Crystal record: Ba2IrZnS6 (Fm-3m)

This crystal was derived from Ba2IrZnO6 (Fm-3m) by replacing O by S.

Method
The geometry is from PBEsol (VASP, 520 eV cutoff) under symmetry constraints. Single-point runs followed with PBEsol+SOC (VASP). Values from the machine-learned potential MACE-MPA-0 and r2SCAN (GPAW) follow a separate relaxation.

Computing times, on virtual CPUs of a shared Intel Xeon server
Method | k-points | One run
PBEsol (VASP) | 7×7×7 | not given
PBEsol+SOC (VASP) | 7×7×7 | not given
r2SCAN (GPAW) | 7×7×7 | 10 min on 8 CPUs
SCAN+rVV10 (VASP) | 7×7×7 | not given
MACE-MPA-0 | n/a | under 1 s on 1 CPU
One run is the wall time to compute the 10-atom cell from scratch, at fixed geometry with those k-points, plus any analysis of its bands, orbitals and charges, which differs between methods.

A machine-learned potential finds that this structure, once disturbed, distorts and gains at least 133 meV per atom. The formation energy's elemental references include the S8 molecule. The density of states is a broadened average over interpolated bands, and can be 20% or more from the value at the Fermi level itself.

Structure
The crystal is cubic (Fm-3m). Its primitive cell in fractional coordinates:
a, b, c = 6.723, 6.723, 6.723 Å; α, β, γ = 60°, 60°, 60°
S 0.747 0.253 0.253
S 0.253 0.747 0.747
S 0.253 0.747 0.253
S 0.747 0.253 0.747
S 0.253 0.253 0.747
S 0.747 0.747 0.253
Zn 0 0 0
Ba 0.25 0.25 0.25
Ba 0.75 0.75 0.75
Ir 0.5 0.5 0.5

Properties
Property | PBEsol | PBEsol+SOC | MACE-MPA-0 | r2SCAN
Formation energy (eV/atom) | −0.867 | n/a | −0.817 | n/a
Volume per atom (Å³) | 21.48 | n/a | 22.95 | 22.34
Bulk modulus (GPa) | 75 | n/a | n/a | 72
Density of states at E_F (states/eV per atom) | 1.27 | 1.10 | n/a | 1.26
Shear modulus (GPa) | 13 | n/a | n/a | 17
Debye temperature from elasticity (K) | 185 | n/a | n/a | 210

It has no band gap in PBEsol, and the states at the Fermi level are mainly S p and Ir d. The hybrid HSE06 in the program VASP has no result, as it failed a test of convergence.

Stability
At 0 K, PBEsol finds it unstable, with imaginary vibration at the zone centre (down to 63i cm⁻¹).